Relaxed structures: YMnVSi2

One point defect at a time was put into YMnVSi2: V vacancy; Mn-on-V antisite; Si-on-Mn antisite. The perfect cell has 25 atoms. Its lattice was held, and the atoms relaxed.

YMnVSi2 (I-4m2), spin-polarized, relaxed in r2SCAN (doubtful):
{"group": "I-4m2", "cell": {"a": 3.959, "c": 10.743}, "sites": [["Mn", "2d", 0, 0.5, 0.75], ["Si", "4e", 0, 0, 0.3886], ["V", "2c", 0, 0.5, 0.25], ["Y", "2a", 0, 0, 0]]}

YMnVSi2 (I-4m2), spin-polarized, relaxed in r2SCAN+rVV10 (doubtful):
{"group": "I-4m2", "cell": {"a": 3.944, "c": 10.722}, "sites": [["Mn", "2d", 0, 0.5, 0.75], ["Si", "4e", 0, 0, 0.3887], ["V", "2c", 0, 0.5, 0.25], ["Y", "2a", 0, 0, 0]]}

A neutral V vacancy in YMnVSi2 (I-4m2), 25-atom cell, spin-polarized, relaxed in r2SCAN (doubtful):
{"group": "I-4", "cell": {"a": 8.852, "c": 10.743}, "sites": [["Mn", "2a", 0, 0, 0], ["Mn", "8g", 0.1035, 0.3094, 0.5014], ["Si", "4f", 0, 0.5, 0.1389], ["Si", "8g", 0.0976, 0.803, 0.8534], ["Si", "8g", 0.0982, 0.8046, 0.6291], ["V", "8g", 0.0973, 0.2917, 0.0008], ["Y", "2d", 0, 0.5, 0.75], ["Y", "8g", 0.1003, 0.8003, 0.2558]]}

A neutral V vacancy in YMnVSi2 (I-4m2), 25-atom cell, spin-polarized, relaxed in PBEsol (doubtful):
{"group": "I-4", "cell": {"a": 8.544, "c": 10.69}, "sites": [["Mn", "2a", 0, 0, 0], ["Mn", "8g", 0.105, 0.3159, 0.5031], ["Si", "4f", 0, 0.5, 0.137], ["Si", "8g", 0.0965, 0.8108, 0.6169], ["Si", "8g", 0.0985, 0.8055, 0.8513], ["V", "8g", 0.0923, 0.2883, 0.0002], ["Y", "2d", 0, 0.5, 0.75], ["Y", "8g", 0.1022, 0.7992, 0.2564]]}

A neutral V vacancy in YMnVSi2 (I-4m2), 25-atom cell, spin-polarized, relaxed in r2SCAN+rVV10 (doubtful):
{"group": "I-4", "cell": {"a": 8.819, "c": 10.722}, "sites": [["Mn", "2a", 0, 0, 0], ["Mn", "8g", 0.1036, 0.3099, 0.5016], ["Si", "4f", 0, 0.5, 0.1389], ["Si", "8g", 0.0976, 0.8032, 0.853], ["Si", "8g", 0.0978, 0.8055, 0.6284], ["V", "8g", 0.0971, 0.2916, 0.0007], ["Y", "2d", 0, 0.5, 0.75], ["Y", "8g", 0.1005, 0.8, 0.2557]]}

A neutral Mn-on-V antisite in YMnVSi2 (I-4m2), 25-atom cell, spin-polarized, relaxed in r2SCAN (doubtful):
{"group": "I-4", "cell": {"a": 8.852, "c": 10.743}, "sites": [["Mn", "2a", 0, 0, 0], ["Mn", "2b", 0, 0, 0.5], ["Mn", "8g", 0.1014, 0.3049, 0.5012], ["Si", "4f", 0, 0.5, 0.1387], ["Si", "8g", 0.0986, 0.8015, 0.8568], ["Si", "8g", 0.1, 0.8014, 0.6339], ["V", "8g", 0.0985, 0.2964, 0.0004], ["Y", "2d", 0, 0.5, 0.75], ["Y", "8g", 0.1006, 0.799, 0.2525]]}

A neutral Mn-on-V antisite in YMnVSi2 (I-4m2), 25-atom cell, spin-polarized, relaxed in PBEsol (doubtful):
{"group": "I-4", "cell": {"a": 8.544, "c": 10.69}, "sites": [["Mn", "2a", 0, 0, 0], ["Mn", "2b", 0, 0, 0.5], ["Mn", "8g", 0.1025, 0.3062, 0.5018], ["Si", "4f", 0, 0.5, 0.1359], ["Si", "8g", 0.0996, 0.8023, 0.8566], ["Si", "8g", 0.0998, 0.8027, 0.6281], ["V", "8g", 0.095, 0.292, 0.0001], ["Y", "2d", 0, 0.5, 0.75], ["Y", "8g", 0.1006, 0.7997, 0.2542]]}

A neutral Mn-on-V antisite in YMnVSi2 (I-4m2), 25-atom cell, spin-polarized, relaxed in r2SCAN+rVV10 (doubtful):
{"group": "I-4", "cell": {"a": 8.819, "c": 10.722}, "sites": [["Mn", "2a", 0, 0, 0], ["Mn", "2b", 0, 0, 0.5], ["Mn", "8g", 0.1015, 0.3049, 0.5012], ["Si", "4f", 0, 0.5, 0.1387], ["Si", "8g", 0.0986, 0.8018, 0.8568], ["Si", "8g", 0.0999, 0.8016, 0.6338], ["V", "8g", 0.0984, 0.2965, 0.0003], ["Y", "2d", 0, 0.5, 0.75], ["Y", "8g", 0.1007, 0.7989, 0.2526]]}

A neutral Si-on-Mn antisite in YMnVSi2 (I-4m2), 25-atom cell, spin-polarized, relaxed in r2SCAN (doubtful):
{"group": "I-4", "cell": {"a": 8.852, "c": 10.743}, "sites": [["Mn", "8g", 0.1008, 0.8045, 0.752], ["Si", "2c", 0, 0.5, 0.25], ["Si", "4e", 0, 0, 0.3852], ["Si", "8g", 0.1027, 0.2955, 0.0987], ["Si", "8g", 0.1043, 0.2942, 0.8791], ["V", "2d", 0, 0.5, 0.75], ["V", "8g", 0.0893, 0.7744, 0.2512], ["Y", "2a", 0, 0, 0], ["Y", "8g", 0.0978, 0.3003, 0.5062]]}

A neutral Si-on-Mn antisite in YMnVSi2 (I-4m2), 25-atom cell, spin-polarized, relaxed in PBEsol (doubtful):
{"group": "I-4", "cell": {"a": 8.544, "c": 10.69}, "sites": [["Mn", "8g", 0.0991, 0.8016, 0.7515], ["Si", "2c", 0, 0.5, 0.25], ["Si", "4e", 0, 0, 0.3823], ["Si", "8g", 0.1043, 0.2909, 0.1015], ["Si", "8g", 0.1047, 0.2933, 0.8789], ["V", "2d", 0, 0.5, 0.75], ["V", "8g", 0.0908, 0.7786, 0.2519], ["Y", "2a", 0, 0, 0], ["Y", "8g", 0.0972, 0.3001, 0.5048]]}

A neutral Si-on-Mn antisite in YMnVSi2 (I-4m2), 25-atom cell, spin-polarized, relaxed in r2SCAN+rVV10 (doubtful):
{"group": "I-4", "cell": {"a": 8.819, "c": 10.722}, "sites": [["Mn", "8g", 0.1007, 0.8044, 0.752], ["Si", "2c", 0, 0.5, 0.25], ["Si", "4e", 0, 0, 0.3852], ["Si", "8g", 0.1027, 0.2954, 0.0988], ["Si", "8g", 0.1044, 0.2942, 0.8791], ["V", "2d", 0, 0.5, 0.75], ["V", "8g", 0.0894, 0.7747, 0.2512], ["Y", "2a", 0, 0, 0], ["Y", "8g", 0.0978, 0.3003, 0.5062]]}
